Relaxed structures: Nb2Co3Cu

In Nb2Co3Cu, every Nb atom was replaced by Ti, Mo, Ta or W. Each began in the structure of Nb2Co3Cu, and the atoms and the lattice relaxed within its symmetry.

Nb2Co3Cu (R-3m), relaxed in PBEsol:
{"group": "R-3m", "cell": {"a": 4.77, "c": 11.409}, "sites": [["Co", "9d", 0, 0.5, 0.5], ["Cu", "3a", 0, 0, 0], ["Nb", "6c", 0, 0, 0.3742]]}

Nb2Co3Cu (R-3m), relaxed in HSEsol (doubtful: the cells may be in different spin or electronic states, so their differences needn't come from the stated change):
{"group": "R-3m", "cell": {"a": 4.771, "c": 11.213}, "sites": [["Co", "9d", 0, 0.5, 0.5], ["Cu", "3a", 0, 0, 0], ["Nb", "6c", 0, 0, 0.3719]]}

Ti2Co3Cu (R-3m), spin-polarized, relaxed in PBEsol:
{"group": "R-3m", "cell": {"a": 4.704, "c": 11.342}, "sites": [["Co", "9d", 0, 0.5, 0.5], ["Cu", "3a", 0, 0, 0], ["Ti", "6c", 0, 0, 0.376]]}

Mo2Co3Cu (R-3m), spin-polarized, relaxed in r2SCAN (doubtful):
{"group": "R-3m", "cell": {"a": 4.675, "c": 11.867}, "sites": [["Co", "9d", 0, 0.5, 0.5], ["Cu", "3a", 0, 0, 0], ["Mo", "6c", 0, 0, 0.3763]]}

Mo2Co3Cu (R-3m), spin-polarized, relaxed in HSEsol (doubtful):
{"group": "R-3m", "cell": {"a": 4.628, "c": 11.962}, "sites": [["Co", "9d", 0, 0.5, 0.5], ["Cu", "3a", 0, 0, 0], ["Mo", "6c", 0, 0, 0.3789]]}

Ta2Co3Cu (R-3m), relaxed in PBEsol:
{"group": "R-3m", "cell": {"a": 4.764, "c": 11.395}, "sites": [["Co", "9d", 0, 0.5, 0.5], ["Cu", "3a", 0, 0, 0], ["Ta", "6c", 0, 0, 0.3738]]}

Ta2Co3Cu (R-3m), relaxed in HSEsol (doubtful: the cells may be in different spin or electronic states, so their differences needn't come from the stated change):
{"group": "R-3m", "cell": {"a": 4.771, "c": 11.198}, "sites": [["Co", "9d", 0, 0.5, 0.5], ["Cu", "3a", 0, 0, 0], ["Ta", "6c", 0, 0, 0.3712]]}

W2Co3Cu (R-3m), spin-polarized, relaxed in PBEsol:
{"group": "R-3m", "cell": {"a": 4.675, "c": 11.253}, "sites": [["Co", "9d", 0, 0.5, 0.5], ["Cu", "3a", 0, 0, 0], ["W", "6c", 0, 0, 0.3759]]}

W2Co3Cu (R-3m), spin-polarized, relaxed in HSEsol (doubtful):
{"group": "R-3m", "cell": {"a": 4.636, "c": 11.93}, "sites": [["Co", "9d", 0, 0.5, 0.5], ["Cu", "3a", 0, 0, 0], ["W", "6c", 0, 0, 0.3789]]}

W2Co3Cu (R-3m), held on the lattice of Nb2Co3Cu, spin-polarized, relaxed in PBEsol:
{"group": "R-3m", "cell": {"a": 4.77, "c": 11.409}, "sites": [["Co", "9d", 0, 0.5, 0.5], ["Cu", "3a", 0, 0, 0], ["W", "6c", 0, 0, 0.3758]]}

W2Co3Cu (R-3m), held on the lattice of Nb2Co3Cu, spin-polarized, relaxed in HSEsol (doubtful):
{"group": "R-3m", "cell": {"a": 4.772, "c": 11.209}, "sites": [["Co", "9d", 0, 0.5, 0.5], ["Cu", "3a", 0, 0, 0], ["W", "6c", 0, 0, 0.3726]]}
